Trigonal SrCoGaO6 from first principles

This crystal was derived from SrIrGaO6 (P312) by replacing Ir by Co.

The geometry is from r2SCAN (VASP, 520 eV cutoff) under symmetry constraints. Values from PBEsol (VASP) and the machine-learned potential PET-OMat-S follow a separate relaxation.

Computing times, on virtual CPUs of a shared Intel Xeon server
Method | k-points | One run
r2SCAN (VASP) | 7×7×6 | not given
PBEsol (VASP) | 7×7×6 | not given
OFR2 (VASP) | 7×7×6 | not given
PET-OMat-S | n/a | under 1 s on 1 CPU
PBEsol+DMFT (w2dynamics) | 8×8×6 | 9.5 min on 8 CPUs
One run is the wall time to compute the 9-atom cell from scratch, at fixed geometry with those k-points, plus any analysis of its bands, orbitals and charges, which differs between methods. DMFT's k-points and times are for primitive cells, which can have fewer atoms, and one run covers its bands and all the iterations of its loop.

r2SCAN tends to overstate a metal's moments. r2SCAN often misses the gap of magnetic compounds like this one. The density of states is a broadened average over interpolated bands, and can be 20% or more from the value at the Fermi level itself. The spins were started parallel, and another order may lie lower. A review of the runs doubts the spin moment per atom, density of states, formation energy and volume per atom from PBEsol (VASP), as the run may have ended in a false, metastable or unconverged electronic or spin state.

data_SrCoGaO6
_symmetry_space_group_name_H-M 'P312'
_symmetry_Int_Tables_number 149
_cell_length_a 5.016
_cell_length_b 5.016
_cell_length_c 5.364
_cell_angle_alpha 90
_cell_angle_beta 90
_cell_angle_gamma 120
loop_
_atom_site_label
_atom_site_fract_x
_atom_site_fract_y
_atom_site_fract_z
O1 0.63 0.0216 0.3035
Ga1 0.3333 0.6667 0.5
Sr1 0 0 0
Co1 0.6667 0.3333 0.5

Property | Method and value
Formation energy (eV/atom) | r2SCAN gives −1.434
Spin moment per atom (μB) | r2SCAN gives 0.44, PBEsol gives 0.04
Volume per atom (Å³) | r2SCAN gives 12.99, PET-OMat-S gives 13.33
Bulk modulus (GPa) | PET-OMat-S gives 84
Density of states at E_F (states/eV per atom) | r2SCAN gives 0.67, PBEsol gives 1.33

It has no band gap in r2SCAN, and the states at the Fermi level are mainly O p. The hybrid HSE06 in the program VASP has no result, as it failed a test of convergence. Dynamical mean-field theory (PBEsol+DMFT in w2dynamics; U = 8.1 eV and J = 0.88 eV on Co d; a static U of 8 eV on O p) describes the paramagnet at 600 K. Such results depend on U and J, and some true Mott insulators stay metals. The paramagnet is a bad metal, in which d electrons of Co scatter too strongly to form quasiparticles, so it has no mass enhancement. It has unscreened d moments of up to 1.4 μB.

At 0 K, PET-OMat-S finds no imaginary vibration in a supercell of 72 atoms.